Relaxed structures: CrTi4NbN6

In CrTi4NbN6, every Ti atom was replaced by Si, Zr, Ru or Hf. Each began in the structure of CrTi4NbN6, and the atoms and the lattice relaxed within its symmetry.

CrZr4NbN6 (P-3m1), held on the lattice of CrTi4NbN6, spin-polarized, relaxed in PBEsol (GPAW):
{"group": "P-3m1", "cell": {"a": 2.989, "c": 14.523}, "sites": [["Cr", "1b", 0, 0, 0.5], ["N", "2c", 0, 0, 0.2593], ["N", "2d", "1/3", "2/3", 0.4332], ["N", "2d", "1/3", "2/3", 0.9173], ["Nb", "1a", 0, 0, 0], ["Zr", "2d", "1/3", "2/3", 0.1701], ["Zr", "2d", "1/3", "2/3", 0.6525]]}
